Relaxed structures: TiAl

Biaxial strain was applied to TiAl in the (001) plane. Positive strain is tensile. The atoms and the rest of the lattice relaxed, so that the only stress is the imposed one.

TiAl (P4/mmm), -1.5% biaxial strain in the (001) plane, relaxed in PBE (VASP):
{"group": "P4/mmm", "cell": {"a": 2.779, "c": 4.138}, "sites": [["Al", "1a", 0, 0, 0], ["Ti", "1d", 0.5, 0.5, 0.5]]}

TiAl (P4/mmm), -1.5% biaxial strain in the (001) plane, relaxed in revPBE (SIESTA):
{"group": "P4/mmm", "cell": {"a": 2.793, "c": 4.167}, "sites": [["Al", "1a", 0, 0, 0], ["Ti", "1d", 0.5, 0.5, 0.5]]}

TiAl (P4/mmm), +1.5% biaxial strain in the (001) plane, relaxed in PBE (VASP):
{"group": "P4/mmm", "cell": {"a": 2.864, "c": 4.013}, "sites": [["Al", "1a", 0, 0, 0], ["Ti", "1d", 0.5, 0.5, 0.5]]}

TiAl (P4/mmm), +1.5% biaxial strain in the (001) plane, relaxed in revPBE (SIESTA):
{"group": "P4/mmm", "cell": {"a": 2.878, "c": 4.052}, "sites": [["Al", "1a", 0, 0, 0], ["Ti", "1d", 0.5, 0.5, 0.5]]}

TiAl (P4/mmm), +3% biaxial strain in the (001) plane, relaxed in PBE (VASP):
{"group": "P4/mmm", "cell": {"a": 2.906, "c": 3.938}, "sites": [["Al", "1a", 0, 0, 0], ["Ti", "1d", 0.5, 0.5, 0.5]]}

TiAl (P4/mmm), +3% biaxial strain in the (001) plane, relaxed in revPBE (SIESTA):
{"group": "P4/mmm", "cell": {"a": 2.921, "c": 3.98}, "sites": [["Al", "1a", 0, 0, 0], ["Ti", "1d", 0.5, 0.5, 0.5]]}

TiAl (P4/mmm), +3% biaxial strain in the (001) plane, other dimensions held, relaxed in PBE (VASP):
{"group": "P4/mmm", "cell": {"a": 2.906, "c": 4.077}, "sites": [["Al", "1a", 0, 0, 0], ["Ti", "1d", 0.5, 0.5, 0.5]]}

TiAl (P4/mmm), +3% biaxial strain in the (001) plane, other dimensions held, relaxed in revPBE (SIESTA):
{"group": "P4/mmm", "cell": {"a": 2.921, "c": 4.109}, "sites": [["Al", "1a", 0, 0, 0], ["Ti", "1d", 0.5, 0.5, 0.5]]}
